Relaxed structures: La5YAg4

Films of La5YAg4 were cut with (110) or (101) faces. Each has the bulk's composition, and bare surfaces. Indices refer to the conventional cell of the ordered crystal (P4/mmm). The in-plane lattice was held at the bulk's, and all atoms relaxed.

La5YAg4 (P4/mmm), relaxed in PBEsol:
{"group": "P4/mmm", "cell": {"a": 3.74, "c": 19.863}, "sites": [["Ag", "2h", 0.5, 0.5, 0.0947], ["Ag", "2h", 0.5, 0.5, 0.2869], ["La", "1a", 0, 0, 0], ["La", "2g", 0, 0, 0.1907], ["La", "2g", 0, 0, 0.3779], ["Y", "1d", 0.5, 0.5, 0.5]]}

The (110) surface of La5YAg4 (P4/mmm), 10.6 Å film, relaxed in r2SCAN:
40
Lattice="20.268 0 0 0 5.3862 0 0 0 20.9352" pbc="T T F"
La 0 2.693 6.298
La 3.803 2.693 6.284
La 16.465 2.693 6.284
La 7.559 2.693 6.51
La 12.709 2.693 6.51
Ag 1.874 0 6.747
Ag 5.721 0 6.695
Ag 14.547 0 6.695
Ag 18.394 0 6.747
Y 10.134 0 6.898
Ag 1.893 2.693 8.792
Ag 18.375 2.693 8.792
Ag 5.581 2.693 8.894
Ag 14.687 2.693 8.894
Y 10.134 2.693 9.087
La 3.772 0 9.218
La 7.569 0 9.245
La 12.699 0 9.245
La 16.496 0 9.218
La 0 0 9.32
La 0 2.693 11.615
La 3.772 2.693 11.718
La 7.569 2.693 11.69
La 12.699 2.693 11.69
La 16.496 2.693 11.718
Y 10.134 0 11.848
Ag 5.581 0 12.042
Ag 14.687 0 12.042
Ag 1.893 0 12.143
Ag 18.375 0 12.143
Y 10.134 2.693 14.038
Ag 1.874 2.693 14.188
Ag 5.721 2.693 14.241
Ag 14.547 2.693 14.241
Ag 18.394 2.693 14.188
La 7.559 0 14.425
La 12.709 0 14.425
La 0 0 14.637
La 3.803 0 14.651
La 16.465 0 14.651

The (110) surface of La5YAg4 (P4/mmm), 10.6 Å film, relaxed in PBEsol:
40
Lattice="19.8622 0 0 0 5.2897 0 0 0 20.9352" pbc="T T F"
La 3.735 2.645 6.327
La 16.128 2.645 6.327
La 0 2.645 6.357
La 7.455 2.645 6.543
La 12.407 2.645 6.543
Ag 1.843 0 6.847
Ag 5.617 0 6.79
Ag 14.245 0 6.79
Ag 18.019 0 6.847
Y 9.931 0 6.976
Ag 1.877 2.645 8.785
Ag 17.986 2.645 8.785
Ag 5.508 2.645 8.866
Ag 14.354 2.645 8.866
Y 9.931 2.645 9.115
La 3.713 0 9.302
La 7.435 0 9.283
La 12.427 0 9.283
La 16.15 0 9.302
La 0 0 9.413
La 0 2.645 11.522
La 3.713 2.645 11.633
La 16.15 2.645 11.633
La 7.435 2.645 11.652
La 12.427 2.645 11.652
Y 9.931 0 11.821
Ag 5.508 0 12.07
Ag 14.354 0 12.07
Ag 1.877 0 12.15
Ag 17.986 0 12.15
Y 9.931 2.645 13.959
Ag 1.843 2.645 14.088
Ag 5.617 2.645 14.145
Ag 14.245 2.645 14.145
Ag 18.019 2.645 14.088
La 7.455 0 14.393
La 12.407 0 14.393
La 0 0 14.578
La 3.735 0 14.608
La 16.128 0 14.608

The (101) surface of La5YAg4 (P4/mmm), 11.0 Å film, relaxed in r2SCAN:
30
Lattice="20.6228 0 0 0 3.8086 0 0 0 23.332" pbc="T T F"
Ag 1.473 1.904 6.824
La 12.311 0 6.897
La 16.016 0 7.279
Ag 5.864 1.904 7.371
Y 9.27 1.904 7.717
La 19.882 0 8.184
La 3.357 0 8.543
Ag 14.1 1.904 8.876
Ag 17.536 1.904 9.304
La 6.823 0 9.623
La 11.613 0 9.977
Ag 1.045 1.904 9.983
La 15.505 0 11.06
Ag 4.611 1.904 11.072
La 19.21 0 11.666
Y 8.898 1.904 11.666
La 2.292 0 12.272
Ag 13.186 1.904 12.26
Ag 16.752 1.904 13.349
La 6.184 0 13.355
La 10.974 0 13.709
Ag 0.261 1.904 14.028
Ag 3.697 1.904 14.456
La 14.44 0 14.789
La 18.538 0 15.148
Y 8.527 1.904 15.615
Ag 11.933 1.904 15.961
La 1.781 0 16.053
La 5.486 0 16.435
Ag 16.324 1.904 16.508

The (101) surface of La5YAg4 (P4/mmm), 11.0 Å film, relaxed in PBEsol:
30
Lattice="20.2113 0 0 0 3.7404 0 0 0 23.332" pbc="T T F"
Ag 1.437 1.87 6.913
La 12.128 0 6.988
La 15.622 0 7.318
Ag 5.86 1.87 7.302
Y 9.093 1.87 7.904
La 19.473 0 8.234
La 3.375 0 8.521
Ag 13.765 1.87 9.031
Ag 17.171 1.87 9.309
La 6.562 0 9.632
Ag 1.099 1.87 9.933
La 11.32 0 10.109
La 15.293 0 11.081
Ag 4.407 1.87 11.077
La 18.827 0 11.666
Y 8.721 1.87 11.666
La 2.149 0 12.25
Ag 13.035 1.87 12.255
La 6.122 0 13.223
Ag 16.343 1.87 13.399
La 10.88 0 13.7
Ag 0.271 1.87 14.023
Ag 3.677 1.87 14.301
La 14.066 0 14.811
La 18.18 0 15.098
Y 8.349 1.87 15.428
La 1.819 0 16.014
Ag 11.582 1.87 16.03
La 5.313 0 16.344
Ag 16.005 1.87 16.419
